AgNb3O8 (Cm)

The starting structure is a calculated one from the Alexandria database (agm006004614).

How was it computed?
We optimised the atoms and lattice with plane-wave HSE06, keeping the symmetry. For comparison we relaxed it with the machine-learned potential MACE-MPA-0, the hybrid HISS and PBEsol.

Computing times, on virtual CPUs of a shared AMD EPYC server
Method | k-points | One run
HSE06 | 7×7×4 | 66 s on 6 CPUs
PBEsol | 7×7×4 | 74 s on 1 CPU
r2SCAN | 7×7×4 | 98 s on 1 CPU
r2SCAN+rVV10 | 7×7×4 | 74 s on 1 CPU
HISS | 4×4×2 | 1.8 min on 1 CPU
MACE-MPA-0 | n/a | under 1 s on 1 CPU
One run is the wall time to compute the 12-atom cell from scratch, at fixed geometry with those k-points, plus any analysis of its bands, orbitals and charges, which differs between methods. Semilocal runs correct the energies, forces and stresses of HISS for a coarse k-mesh, and a single run's time leaves them out.

HISS is a doubly range-separated hybrid on PBE, with exact exchange only at middle range.

Where are the atoms?
The crystal is monoclinic (Cm). Its primitive cell in extended XYZ format, in Å:
12
Lattice="-6.5336 -1.9039 -0.0186 -6.5336 1.9039 -0.0186 2.0841 0 -7.0118" pbc="T T T"
O -11.32 0 -1.21
O -9.805 0 -3.339
O -7.802 0 -5.139
O -8.229 0 -1.19
O -5.76 0 -3.076
O -1.162 0 -6.905
O -0.881 0 -3.087
O 1.291 0 -5.048
Nb -11.759 0 -3.356
Nb -9.793 0 -0.174
Nb -7.956 0 -3.341
Ag -0.213 0 -0.136

What is known of its stability?
At 0 K, PBEsol finds no imaginary vibration at the zone centre.

What does the calculation predict?
Formation energy (eV/atom): HSE06 gives −2.370, MACE-MPA-0 gives −2.368, PBEsol gives −2.313
Mean static permittivity: PBEsol gives 34.4
Bulk modulus (GPa): MACE-MPA-0 gives 102, HISS gives 137, PBEsol gives 118
Mean electronic permittivity: PBEsol gives 5.56
Shear modulus (GPa): MACE-MPA-0 gives 35, HISS gives 44, PBEsol gives 43